Relaxed structures: WRh3

Biaxial strain was applied to WRh3 in the (0001) plane. Positive strain is tensile. The atoms and the rest of the lattice relaxed, so that the only stress is the imposed one.

WRh3 (P63/mmc), -2% biaxial strain in the (0001) plane, relaxed in PBE (VASP):
{"group": "P6_3/mmc", "cell": {"a": 5.395, "c": 4.437}, "sites": [["Rh", "6h", 0.1665, 0.3329, 0.75], ["W", "2c", "1/3", "2/3", 0.25]]}

WRh3 (P63/mmc), -1% biaxial strain in the (0001) plane, relaxed in PBE (VASP):
{"group": "P6_3/mmc", "cell": {"a": 5.45, "c": 4.406}, "sites": [["Rh", "6h", 0.1666, 0.3333, 0.75], ["W", "2c", "1/3", "2/3", 0.25]]}

WRh3 (P63/mmc), +1% biaxial strain in the (0001) plane, relaxed in PBE (VASP):
{"group": "P6_3/mmc", "cell": {"a": 5.56, "c": 4.344}, "sites": [["Rh", "6h", 0.1672, 0.3343, 0.75], ["W", "2c", "1/3", "2/3", 0.25]]}

WRh3 (P63/mmc), +2% biaxial strain in the (0001) plane, relaxed in PBE (VASP):
{"group": "P6_3/mmc", "cell": {"a": 5.615, "c": 4.314}, "sites": [["Rh", "6h", 0.1675, 0.3351, 0.75], ["W", "2c", "1/3", "2/3", 0.25]]}

WRh3 (P63/mmc), +2% biaxial strain in the (0001) plane, other dimensions held, relaxed in PBE (VASP):
{"group": "P6_3/mmc", "cell": {"a": 5.615, "c": 4.375}, "sites": [["Rh", "6h", 0.1675, 0.335, 0.75], ["W", "2c", "1/3", "2/3", 0.25]]}
